Fe12GaSn (P2/m)

Fe12GaSn was derived from Fe6Ga (R-3m) by replacing 50% of the Ga by Sn in an ordered pattern.

Structure relaxed by r2SCAN in the program VASP. Also run on that structure: vdW-DF2 (VASP). Relaxed separately: PBEsol (GPAW) and the machine-learned potential PET-OMat-S.

Computing times, on virtual CPUs of a shared AMD EPYC server
Method | k-points | One run
r2SCAN (VASP) | 9×6×5 | not given
r2SCAN (GPAW) | 9×6×5 | 26 min on 8 CPUs
PBEsol (GPAW) | 9×6×5 | 16 min on 8 CPUs
vdW-DF2 (VASP) | 9×6×5 | not given
PET-OMat-S | n/a | under 1 s on 1 CPU
PBEsol+DMFT (w2dynamics) | 8×6×6 | not given
One run is the wall time to compute the 14-atom cell from scratch, at fixed geometry with those k-points, plus any analysis of its bands, orbitals and charges, which differs between methods. DMFT's k-points and times are for primitive cells, which can have fewer atoms, and one run covers its bands and all the iterations of its loop.

r2SCAN tends to overstate a metal's moments. vdW-DF2 is the second nonlocal van der Waals functional, made for molecules. The density of states is a broadened average over interpolated bands, and can be 20% or more from the value at the Fermi level itself. The spins were started parallel, and another order may lie lower.

The crystal is monoclinic (P2/m). Its primitive cell in POSCAR format:
Fe12GaSn
1.0
-4.1215 0 0
0 -2.3772 5.8839
0 7.1596 0.0112
Fe Sn Ga
12 1 1
Direct
0 0.4445 0.1482
0.5 0.4311 0.6434
0 0.5555 0.8518
0.5 0.5689 0.3566
0 0.8448 0.2898
0.5 0.8349 0.7698
0 0.1552 0.7102
0.5 0.1651 0.2302
0.5 0.2847 0.9275
0 0.2861 0.4292
0.5 0.7153 0.0725
0 0.7139 0.5708
0 0 0
0.5 0 0.5

At 0 K, PET-OMat-S finds no imaginary vibration in a supercell of 56 atoms. Its r2SCAN energy of mixing from Fe6Ga and Fe6Sn in the R-3m structure is +3 meV/atom.

Property | r2SCAN | PBEsol | PET-OMat-S | vdW-DF2
Formation energy (eV/atom) | −0.018 | −0.019 | −0.012 | n/a
Spin moment per atom (μB) | 2.20 | 1.88 | n/a | 1.85
Volume per atom (Å³) | 12.41 | 11.86 | 12.26 | n/a
Bulk modulus (GPa) | n/a | n/a | 133 | n/a
Density of states within 0.4 eV of E_F (states/eV per atom) | 0.56 | 0.88 | n/a | 0.94

It has no band gap in r2SCAN, and the states at the Fermi level are mainly Fe d. Dynamical mean-field theory (PBEsol+DMFT in w2dynamics; U = 6.6 eV and J = 0.82 eV on Fe d) describes the paramagnet at 600 K. Such results depend on U and J. The paramagnet is a bad metal, in which d electrons of Fe scatter too strongly to form quasiparticles, so it has no mass enhancement. It has unscreened d moments of up to 2.3 μB.